Relaxed structures: HfS3

In HfS3, one Hf atom in 12 was replaced by Zn or Ce. All runs used one cell of 48 atoms, in which the atoms and the lattice relaxed.

Zn substituting for Hf in HfS3 (P21/m), 1 in 12, relaxed in r2SCAN+D3(BJ) (our DFT code):
48
Lattice="-3.8859 0 -8.9238 10.2234 0 -0.0297 0 -10.7963 0" pbc="T T T"
S -2.188 -10.294 -7.728
S -2.188 -5.901 -7.728
S 0.842 -9.892 -7.401
S 2.926 -9.889 -7.4
S 0.842 -6.302 -7.401
S 2.926 -6.305 -7.4
S -2.169 -2.699 -7.384
S 0.862 -2.699 -7.416
S 2.936 -2.699 -7.412
S 5.996 -2.699 -7.436
S 6.21 -9.653 -7.283
S 6.21 -6.541 -7.283
Hf 1.894 -4.505 -5.867
Hf 1.894 -0.893 -5.867
Hf 1.839 -8.097 -5.837
Hf 7.028 -4.511 -5.849
Hf 7.028 -0.888 -5.849
Zn 6.719 -8.097 -5.357
S -0.701 -8.097 -4.994
S -0.671 -4.499 -4.957
S 4.45 -4.518 -4.967
S -0.671 -0.899 -4.957
S 4.45 -0.88 -4.967
S 4.32 -8.097 -4.896
S 1.867 -9.917 -3.997
S 1.867 -6.277 -3.997
S 1.89 -2.699 -4.018
S 6.998 -2.699 -4.015
S 6.997 -9.937 -3.949
S 6.997 -6.257 -3.949
Hf -0.676 -9.874 -3.116
Hf 4.412 -9.898 -3.079
Hf -0.676 -6.32 -3.116
Hf 4.412 -6.296 -3.079
Hf -0.675 -2.699 -3.109
Hf 4.441 -2.699 -3.128
S 0.391 -8.097 -1.574
S 5.474 -8.097 -1.562
S 8.54 -8.097 -1.552
S 0.391 -4.489 -1.599
S 5.483 -4.483 -1.567
S 8.545 -4.514 -1.553
S 0.391 -0.909 -1.599
S 5.483 -0.915 -1.567
S 8.545 -0.884 -1.553
S 3.399 -8.097 -1.493
S 3.409 -4.476 -1.538
S 3.409 -0.923 -1.538

Zn substituting for Hf in HfS3 (P21/m), 1 in 12, relaxed in rVV10 (our DFT code):
48
Lattice="-3.9468 0 -8.9935 10.3321 0 -0.0074 0 -10.9403 0" pbc="T T T"
S -2.208 -10.442 -7.821
S -2.208 -5.969 -7.821
S 0.838 -10.021 -7.461
S 2.958 -10.022 -7.465
S 0.838 -6.389 -7.461
S 2.958 -6.388 -7.465
S -2.194 -2.735 -7.469
S 0.859 -2.735 -7.478
S 2.969 -2.735 -7.477
S 6.046 -2.735 -7.489
S 6.267 -9.797 -7.349
S 6.267 -6.614 -7.349
Hf 1.853 -8.205 -5.882
Hf 1.908 -4.566 -5.914
Hf 7.096 -4.57 -5.889
Hf 1.908 -0.904 -5.914
Hf 7.096 -0.901 -5.889
Zn 6.792 -8.205 -5.376
S -0.715 -8.205 -5.027
S -0.688 -4.559 -4.993
S 4.487 -4.579 -4.991
S -0.688 -0.911 -4.993
S 4.487 -0.891 -4.991
S 4.353 -8.205 -4.913
S 1.874 -10.051 -4.018
S 7.061 -10.081 -3.956
S 1.874 -6.359 -4.018
S 7.061 -6.329 -3.956
S 1.899 -2.735 -4.043
S 7.061 -2.735 -4.03
Hf -0.697 -10.006 -3.124
Hf 4.442 -10.03 -3.076
Hf -0.697 -6.405 -3.124
Hf 4.442 -6.381 -3.076
Hf -0.698 -2.735 -3.123
Hf 4.474 -2.735 -3.131
S 0.384 -8.205 -1.567
S 0.391 -4.546 -1.601
S 5.536 -4.542 -1.554
S 0.391 -0.925 -1.601
S 5.536 -0.928 -1.554
S 3.412 -8.205 -1.468
S 5.523 -8.205 -1.545
S 8.606 -8.205 -1.522
S 8.619 -4.575 -1.515
S 3.428 -4.534 -1.514
S 3.428 -0.936 -1.514
S 8.619 -0.895 -1.515

Zn substituting for Hf in HfS3 (P21/m), 1 in 12, relaxed in r2SCAN+D3(BJ)-ATM (our DFT code):
48
Lattice="-3.897 0 -8.9747 10.2418 0 -0.0251 0 -10.8067 0" pbc="T T T"
S -2.195 -10.309 -7.759
S -2.195 -5.901 -7.759
S 6.009 -2.702 -7.46
S 0.846 -9.902 -7.427
S 2.93 -9.899 -7.423
S 0.846 -6.308 -7.427
S 2.93 -6.311 -7.423
S -2.174 -2.702 -7.41
S 0.866 -2.702 -7.443
S 2.94 -2.702 -7.435
S 6.225 -9.663 -7.304
S 6.225 -6.547 -7.304
Hf 1.842 -8.105 -5.86
Hf 1.896 -4.509 -5.891
Hf 7.04 -4.514 -5.87
Hf 1.896 -0.894 -5.891
Hf 7.04 -0.89 -5.87
Zn 6.727 -8.105 -5.375
S -0.7 -8.105 -5.017
S -0.673 -4.503 -4.982
S 4.456 -4.522 -4.989
S -0.673 -0.9 -4.982
S 4.456 -0.881 -4.989
S 4.326 -8.105 -4.918
S 1.869 -9.927 -4.021
S 7.008 -9.947 -3.971
S 1.869 -6.283 -4.021
S 7.008 -6.263 -3.971
S 1.891 -2.702 -4.043
S 7.008 -2.702 -4.037
Hf -0.679 -9.884 -3.14
Hf 4.417 -9.908 -3.101
Hf -0.679 -6.326 -3.14
Hf 4.417 -6.302 -3.101
Hf -0.678 -2.702 -3.134
Hf 4.445 -2.702 -3.15
S 0.383 -8.105 -1.592
S 5.474 -8.105 -1.579
S 8.549 -8.105 -1.578
S 0.387 -4.493 -1.621
S 3.413 -4.48 -1.56
S 5.487 -4.487 -1.587
S 8.558 -4.518 -1.576
S 0.387 -0.91 -1.621
S 3.413 -0.923 -1.56
S 5.487 -0.916 -1.587
S 8.558 -0.885 -1.576
S 3.398 -8.105 -1.519

Zn substituting for Hf in HfS3 (P21/m), 1 in 12, relaxed in rev-vdW-DF2 (CP2K):
48
Lattice="-3.88 0 -8.8418 10.2297 0 -0.0389 0 -10.7429 0" pbc="T T T"
S -2.177 -10.248 -7.692
S -2.177 -5.866 -7.692
S 2.937 -9.843 -7.358
S 2.937 -6.271 -7.358
S 0.854 -2.686 -7.374
S 2.956 -2.686 -7.361
S 5.995 -2.686 -7.402
S 0.824 -9.839 -7.346
S 6.191 -9.629 -7.255
S 6.191 -6.486 -7.255
S 0.824 -6.276 -7.346
S -2.15 -2.686 -7.329
Hf 1.847 -8.057 -5.797
Hf 1.896 -4.483 -5.827
Hf 7.035 -4.489 -5.819
Hf 1.896 -0.889 -5.827
Hf 7.035 -0.883 -5.819
Zn 6.778 -8.057 -5.334
S -0.712 -8.057 -4.964
S 4.332 -8.057 -4.869
S -0.667 -4.474 -4.925
S 4.453 -4.494 -4.938
S -0.667 -0.897 -4.925
S 4.453 -0.877 -4.938
S 1.869 -9.866 -3.95
S 1.869 -6.248 -3.95
S 1.894 -2.686 -3.971
S 7.005 -2.686 -3.974
S 7.004 -9.908 -3.896
S 7.004 -6.206 -3.896
Hf -0.674 -9.828 -3.075
Hf -0.674 -6.287 -3.075
Hf -0.674 -2.686 -3.068
Hf 4.449 -2.686 -3.092
Hf 4.415 -9.847 -3.046
Hf 4.415 -6.268 -3.046
S 0.41 -8.057 -1.553
S 0.42 -4.464 -1.579
S 0.42 -0.907 -1.579
S 3.391 -8.057 -1.461
S 5.494 -8.057 -1.535
S 8.538 -8.057 -1.525
S 3.406 -4.452 -1.502
S 5.507 -4.464 -1.544
S 8.554 -4.495 -1.512
S 3.406 -0.919 -1.502
S 5.507 -0.908 -1.544
S 8.554 -0.877 -1.512

Ce substituting for Hf in HfS3 (P21/m), 1 in 12, relaxed in r2SCAN+D3(BJ) (our DFT code):
48
Lattice="-3.9563 0 -8.9243 10.2602 0 0.0348 0 -10.8916 0" pbc="T T T"
S -2.234 -10.17 -7.498
S -2.234 -6.167 -7.498
S 5.958 -10.165 -7.43
S 2.905 -9.982 -7.362
S 2.905 -6.355 -7.362
S 5.958 -6.172 -7.43
S -2.222 -2.723 -7.392
S 0.835 -2.723 -7.354
S 2.91 -2.723 -7.366
S 0.831 -9.98 -7.343
S 0.831 -6.357 -7.343
S 5.963 -2.723 -7.348
Ce 7.011 -8.169 -5.856
Hf 1.877 -8.169 -5.807
Hf 1.876 -4.536 -5.816
Hf 7.004 -4.488 -5.795
Hf 7.004 -0.958 -5.795
Hf 1.876 -0.91 -5.816
S -0.616 -8.169 -4.915
S 4.362 -8.169 -4.899
S -0.69 -4.531 -4.926
S 4.43 -4.528 -4.9
S -0.69 -0.915 -4.926
S 4.43 -0.918 -4.9
S 1.87 -10.001 -3.964
S 1.87 -6.336 -3.964
S 1.87 -2.723 -3.973
S 7 -10.087 -3.915
S 7 -6.251 -3.915
S 6.997 -2.723 -3.927
Hf -0.694 -9.996 -3.078
Hf 4.423 -9.995 -3.057
Hf -0.694 -6.341 -3.078
Hf 4.423 -6.343 -3.057
Hf -0.695 -2.723 -3.082
Hf 4.42 -2.723 -3.052
S 0.355 -4.528 -1.555
S 0.355 -0.918 -1.555
S 0.338 -8.169 -1.536
S 3.401 -8.169 -1.503
S 5.475 -8.169 -1.543
S 8.523 -8.169 -1.515
S 3.385 -4.535 -1.505
S 5.46 -4.537 -1.51
S 8.542 -4.534 -1.485
S 3.385 -0.911 -1.505
S 5.46 -0.909 -1.51
S 8.542 -0.911 -1.485

Ce substituting for Hf in HfS3 (P21/m), 1 in 12, relaxed in rVV10 (our DFT code):
48
Lattice="-4.0287 0 -9.0012 10.3686 0 0.0703 0 -11.0275 0" pbc="T T T"
S -2.26 -10.298 -7.587
S -2.26 -6.243 -7.587
S 6.004 -10.293 -7.476
S 6.004 -6.248 -7.476
S -2.246 -2.757 -7.476
S 0.823 -10.103 -7.405
S 2.933 -10.105 -7.428
S 0.823 -6.438 -7.405
S 2.933 -6.436 -7.428
S 0.829 -2.757 -7.418
S 2.939 -2.757 -7.431
S 6.011 -2.757 -7.396
Hf 1.887 -8.271 -5.852
Ce 7.075 -8.271 -5.879
Hf 1.885 -4.593 -5.863
Hf 1.885 -0.921 -5.863
Hf 7.068 -4.544 -5.825
Hf 7.068 -0.97 -5.825
S -0.635 -8.271 -4.951
S -0.712 -4.589 -4.964
S -0.712 -0.925 -4.964
S 4.394 -8.271 -4.917
S 4.462 -4.586 -4.92
S 4.462 -0.928 -4.92
S 1.874 -10.127 -3.984
S 1.874 -6.414 -3.984
S 1.873 -2.757 -3.996
S 7.058 -10.217 -3.916
S 7.058 -6.324 -3.916
S 7.054 -2.757 -3.932
Hf -0.721 -10.121 -3.089
Hf 4.45 -10.12 -3.051
Hf -0.721 -6.42 -3.089
Hf 4.45 -6.421 -3.051
Hf -0.723 -2.757 -3.097
Hf 4.448 -2.757 -3.048
S 0.344 -4.582 -1.554
S 0.344 -0.932 -1.554
S 0.325 -8.271 -1.529
S 3.409 -8.271 -1.477
S 5.519 -8.271 -1.52
S 8.583 -8.271 -1.474
S 3.393 -4.59 -1.482
S 5.503 -4.593 -1.487
S 3.393 -0.923 -1.482
S 5.503 -0.921 -1.487
S 8.604 -4.59 -1.443
S 8.604 -0.924 -1.443

Ce substituting for Hf in HfS3 (P21/m), 1 in 12, relaxed in r2SCAN+D3(BJ)-ATM (our DFT code):
48
Lattice="-3.9617 0 -8.9716 10.2781 0 0.0333 0 -10.9021 0" pbc="T T T"
S -2.236 -10.181 -7.521
S 5.973 -10.177 -7.461
S -2.236 -6.172 -7.521
S 5.973 -6.176 -7.461
S 0.837 -9.99 -7.37
S 2.911 -9.992 -7.384
S 0.837 -6.363 -7.37
S 2.911 -6.361 -7.384
S -2.226 -2.726 -7.414
S 0.839 -2.726 -7.38
S 2.915 -2.726 -7.389
S 5.977 -2.726 -7.375
Ce 7.022 -8.177 -5.883
Hf 1.88 -8.177 -5.831
Hf 1.879 -4.54 -5.84
Hf 7.017 -4.492 -5.821
Hf 7.017 -0.959 -5.821
Hf 1.879 -0.911 -5.84
S -0.617 -8.177 -4.939
S 4.37 -8.177 -4.923
S -0.69 -4.535 -4.948
S 4.438 -4.533 -4.925
S -0.69 -0.916 -4.948
S 4.438 -0.918 -4.925
S 1.874 -10.011 -3.988
S 1.874 -6.343 -3.988
S 1.873 -2.726 -3.997
S 7.01 -2.726 -3.952
S 7.013 -10.096 -3.942
S 7.013 -6.257 -3.942
Hf -0.694 -10.006 -3.102
Hf 4.432 -10.004 -3.082
Hf -0.694 -6.347 -3.102
Hf 4.432 -6.349 -3.082
Hf -0.695 -2.726 -3.104
Hf 4.429 -2.726 -3.076
S 0.337 -8.177 -1.558
S 5.484 -8.177 -1.566
S 0.354 -4.533 -1.574
S 0.354 -0.918 -1.574
S 3.408 -8.177 -1.528
S 8.539 -8.177 -1.542
S 3.392 -4.539 -1.531
S 5.467 -4.542 -1.532
S 8.558 -4.539 -1.511
S 3.392 -0.912 -1.531
S 5.467 -0.909 -1.532
S 8.558 -0.912 -1.511

Ce substituting for Hf in HfS3 (P21/m), 1 in 12, relaxed in rev-vdW-DF2 (CP2K):
48
Lattice="-3.9694 0 -8.8452 10.2844 0 0.0388 0 -10.8437 0" pbc="T T T"
S -2.243 -10.161 -7.472
S -2.243 -6.104 -7.472
S 5.957 -10.152 -7.38
S 5.957 -6.114 -7.38
S 0.818 -9.936 -7.293
S 2.918 -9.941 -7.321
S 0.818 -6.329 -7.293
S 2.918 -6.325 -7.321
S -2.222 -2.711 -7.336
S 0.824 -2.711 -7.306
S 2.927 -2.711 -7.318
S 5.965 -2.711 -7.287
Hf 1.884 -8.133 -5.77
Ce 7.04 -8.133 -5.81
Hf 1.879 -4.516 -5.774
Hf 1.879 -0.906 -5.774
Hf 7.017 -4.466 -5.73
Hf 7.017 -0.955 -5.73
S -0.605 -8.133 -4.895
S 4.368 -8.133 -4.873
S -0.692 -4.51 -4.895
S 4.434 -4.506 -4.863
S -0.692 -0.912 -4.895
S 4.434 -0.916 -4.863
S 1.874 -9.956 -3.918
S 1.874 -6.31 -3.918
S 1.872 -2.711 -3.925
S 7.011 -2.711 -3.864
S 7.014 -10.07 -3.846
S 7.014 -6.196 -3.846
Hf -0.699 -9.954 -3.043
Hf 4.432 -9.952 -3.017
Hf -0.699 -6.312 -3.043
Hf 4.432 -6.313 -3.017
Hf -0.698 -2.711 -3.044
Hf 4.426 -2.711 -3.005
S 0.35 -8.133 -1.514
S 3.396 -8.133 -1.471
S 5.498 -8.133 -1.511
S 8.531 -8.133 -1.482
S 0.375 -4.505 -1.536
S 3.376 -4.516 -1.466
S 5.479 -4.518 -1.474
S 0.375 -0.917 -1.536
S 3.376 -0.906 -1.466
S 5.479 -0.903 -1.474
S 8.558 -4.516 -1.444
S 8.558 -0.906 -1.444
